Relaxed structures: InTe

In InTe, one Te atom in 16 was replaced by Cl, Se or Br. All runs used one cell of 32 atoms, in which the atoms and the lattice relaxed.

Cl substituting for Te in InTe (Fm-3m), 1 in 16, relaxed in PBE (VASP):
{"group": "Im-3m", "cell": {"a": 12.597}, "sites": [["Cl", "2a", 0, 0, 0], ["In", "8c", 0.25, 0.25, 0.25], ["In", "12d", 0, 0.25, 0.5], ["In", "12e", 0, 0, 0.2523], ["Te", "6b", 0, 0, 0.5], ["Te", "24h", 0, 0.2497, 0.2497]]}

Se substituting for Te in InTe (Fm-3m), 1 in 16, relaxed in PBE (VASP):
{"group": "Im-3m", "cell": {"a": 12.536}, "sites": [["In", "8c", 0.25, 0.25, 0.25], ["In", "12d", 0, 0.25, 0.5], ["In", "12e", 0, 0, 0.2426], ["Se", "2a", 0, 0, 0], ["Te", "6b", 0, 0, 0.5], ["Te", "24h", 0, 0.2493, 0.2493]]}

Br substituting for Te in InTe (Fm-3m), 1 in 16, relaxed in PBE (VASP):
{"group": "Im-3m", "cell": {"a": 12.617}, "sites": [["Br", "2a", 0, 0, 0], ["In", "8c", 0.25, 0.25, 0.25], ["In", "12d", 0, 0.25, 0.5], ["In", "12e", 0, 0, 0.2554], ["Te", "6b", 0, 0, 0.5], ["Te", "24h", 0, 0.2496, 0.2496]]}
